Relaxed structures: HfTe2

Biaxial strain was applied to HfTe2 in the (0001) plane. Positive strain is tensile. The atoms and the rest of the lattice relaxed, so that the only stress is the imposed one.

HfTe2 (P-3m1), -1.2% biaxial strain in the (0001) plane, relaxed in r2SCAN+D3(BJ) (VASP):
{"group": "P-3m1", "cell": {"a": 3.918, "c": 6.803}, "sites": [["Hf", "1a", 0, 0, 0], ["Te", "2d", "1/3", "2/3", 0.2592]]}

HfTe2 (P-3m1), -1.2% biaxial strain in the (0001) plane, relaxed in rev-vdW-DF2 (Quantum ESPRESSO):
{"group": "P-3m1", "cell": {"a": 3.888, "c": 6.724}, "sites": [["Hf", "1a", 0, 0, 0], ["Te", "2d", "1/3", "2/3", 0.267]]}

HfTe2 (P-3m1), -1.2% biaxial strain in the (0001) plane, relaxed in LDA (GPAW):
{"group": "P-3m1", "cell": {"a": 3.783, "c": 6.513}, "sites": [["Hf", "1a", 0, 0, 0], ["Te", "2d", "1/3", "2/3", 0.2754]]}

HfTe2 (P-3m1), -2.4% biaxial strain in the (0001) plane, relaxed in r2SCAN+D3(BJ) (VASP):
{"group": "P-3m1", "cell": {"a": 3.87, "c": 6.838}, "sites": [["Hf", "1a", 0, 0, 0], ["Te", "2d", "1/3", "2/3", 0.2609]]}

HfTe2 (P-3m1), -2.4% biaxial strain in the (0001) plane, relaxed in rev-vdW-DF2 (Quantum ESPRESSO):
{"group": "P-3m1", "cell": {"a": 3.841, "c": 6.792}, "sites": [["Hf", "1a", 0, 0, 0], ["Te", "2d", "1/3", "2/3", 0.2677]]}

HfTe2 (P-3m1), -2.4% biaxial strain in the (0001) plane, relaxed in LDA (GPAW):
{"group": "P-3m1", "cell": {"a": 3.737, "c": 6.558}, "sites": [["Hf", "1a", 0, 0, 0], ["Te", "2d", "1/3", "2/3", 0.2768]]}

HfTe2 (P-3m1), -3.6% biaxial strain in the (0001) plane, relaxed in r2SCAN+D3(BJ) (VASP):
{"group": "P-3m1", "cell": {"a": 3.822, "c": 6.879}, "sites": [["Hf", "1a", 0, 0, 0], ["Te", "2d", "1/3", "2/3", 0.2625]]}

HfTe2 (P-3m1), -3.6% biaxial strain in the (0001) plane, relaxed in rev-vdW-DF2 (Quantum ESPRESSO):
{"group": "P-3m1", "cell": {"a": 3.793, "c": 6.864}, "sites": [["Hf", "1a", 0, 0, 0], ["Te", "2d", "1/3", "2/3", 0.2682]]}

HfTe2 (P-3m1), -3.6% biaxial strain in the (0001) plane, relaxed in LDA (GPAW):
{"group": "P-3m1", "cell": {"a": 3.691, "c": 6.606}, "sites": [["Hf", "1a", 0, 0, 0], ["Te", "2d", "1/3", "2/3", 0.278]]}

HfTe2 (P-3m1), -3.6% biaxial strain in the (0001) plane, other dimensions held, relaxed in r2SCAN+D3(BJ) (VASP):
{"group": "P-3m1", "cell": {"a": 3.822, "c": 6.761}, "sites": [["Hf", "1a", 0, 0, 0], ["Te", "2d", "1/3", "2/3", 0.2663]]}

HfTe2 (P-3m1), -3.6% biaxial strain in the (0001) plane, other dimensions held, relaxed in rev-vdW-DF2 (Quantum ESPRESSO):
{"group": "P-3m1", "cell": {"a": 3.793, "c": 6.678}, "sites": [["Hf", "1a", 0, 0, 0], ["Te", "2d", "1/3", "2/3", 0.2741]]}

HfTe2 (P-3m1), -3.6% biaxial strain in the (0001) plane, other dimensions held, relaxed in LDA (GPAW):
{"group": "P-3m1", "cell": {"a": 3.691, "c": 6.472}, "sites": [["Hf", "1a", 0, 0, 0], ["Te", "2d", "1/3", "2/3", 0.2822]]}
